Relaxed structures: Ni2AgSn

Biaxial strain was applied to Ni2AgSn in the (111) plane. Positive strain is tensile. The atoms and the rest of the lattice relaxed, so that the only stress is the imposed one.

Ni2AgSn (Fm-3m), +0.8% biaxial strain in the (111) plane, relaxed in PBE (VASP):
{"group": "R-3m", "cell": {"a": 4.413, "c": 10.661}, "sites": [["Ag", "3a", 0, 0, 0], ["Ni", "6c", 0, 0, 0.2507], ["Sn", "3b", 0, 0, 0.5]]}

Ni2AgSn (Fm-3m), +1.6% biaxial strain in the (111) plane, relaxed in PBE (VASP):
{"group": "R-3m", "cell": {"a": 4.449, "c": 10.605}, "sites": [["Ag", "3a", 0, 0, 0], ["Ni", "6c", 0, 0, 0.2514], ["Sn", "3b", 0, 0, 0.5]]}

Ni2AgSn (Fm-3m), +2.4% biaxial strain in the (111) plane, relaxed in PBE (VASP):
{"group": "R-3m", "cell": {"a": 4.484, "c": 10.554}, "sites": [["Ag", "3a", 0, 0, 0], ["Ni", "6c", 0, 0, 0.2519], ["Sn", "3b", 0, 0, 0.5]]}

Ni2AgSn (Fm-3m), +2.4% biaxial strain in the (111) plane, other dimensions held, relaxed in PBE (VASP):
{"group": "R-3m", "cell": {"a": 4.484, "c": 10.725}, "sites": [["Ag", "3a", 0, 0, 0], ["Ni", "6c", 0, 0, 0.2515], ["Sn", "3b", 0, 0, 0.5]]}
